Ag2NiI4 (P-42m)

Ag2NiI4 was modelled from Ag2MnI4 (P-42m) by replacing Mn by Ni.

Our DFT code relaxed the cell in r2SCAN+rVV10, with our DFT code's soft PAW datasets, plane waves to 500 eV, Gaussian smearing of 0.02 eV. That geometry also served for the hybrid HSE06 (VASP).

Computing times, on virtual CPUs of a shared AMD EPYC server
Method | k-points | One run
r2SCAN+rVV10 (our DFT code) | 4×4×5 | 76 s on 2 CPUs
r2SCAN+rVV10 (VASP) | 4×4×5 | not given
r2SCAN+rVV10 (our DFT code, second run) | 4×4×5 | 77 s on 1 CPU
HSE12s (VASP) | 2×2×3 | not given
HSE06 (VASP) | 2×2×3 | not given
PBEsol+DMFT (w2dynamics) | 6×6×6 | not given
One run is the wall time to compute the 7-atom cell from scratch, at fixed geometry with those k-points, plus any analysis of its bands, orbitals and charges, which differs between methods. DMFT's k-points and times are for primitive cells, which can have fewer atoms, and one run covers its bands and all the iterations of its loop.

Spin-orbit coupling is left out of the properties listed below, though the crystal holds I. The formation energy's elemental references include the I2 molecule. Bulk Ag2NiI4 was computed with parallel spins. At its relaxed geometry under rVV10, the lower of two antiparallel starts ends within 15 meV per magnetic atom, so the true order is left open.

The crystal is tetragonal (P-42m). Its primitive cell in JSON:
{"lattice_angstrom": [[6.2567, 0.0, 0.0], [0.0, 6.2567, 0.0], [0.0, 0.0, 6.3322]], "species": ["Ni", "Ag", "Ag", "I", "I", "I", "I"], "fractional": [[0.0, 0.0, 0.0], [0.5, 0.0, 0.0], [0.0, 0.5, 0.0], [0.2251, 0.2251, 0.2695], [0.2251, 0.7749, 0.7305], [0.7749, 0.7749, 0.2695], [0.7749, 0.2251, 0.7305]]}

Property | r2SCAN+rVV10 | HSE06
Band gap (eV) | 0.34 | 1.59
Formation energy (eV/atom) | −0.387 | n/a
Spin moment per atom (μB) | 0.29 | 0.29
Volume per atom (Å³) | 35.41 | n/a

In r2SCAN+rVV10 the valence edge is mainly I p and Ni d; the conduction edge is mainly Ni d. The hybrid HSE12s in the program VASP disagrees on the band gap, giving 2.23 eV. Local-orbital optB88-vdW in the program SIESTA disagrees on the volume per atom, giving 32.93 Å³. Dynamical mean-field theory (PBEsol+DMFT in w2dynamics; U = 8.9 eV and J = 0.93 eV on Ni d; a static U of 3 eV on I p) describes the paramagnet at 600 K. Such results depend on U and J, and some true Mott insulators stay metals. The paramagnet is a metal whose quasiparticles are damped, so its mass enhancement is rough. It has a mass enhancement of 1.4 and unscreened d moments of up to 0.9 μB.

At 0 K, r2SCAN+rVV10 finds it unstable, with imaginary vibration at the zone centre (down to 426i cm⁻¹), though r2SCAN+rVV10 in the program VASP finds no imaginary vibration at the zone centre.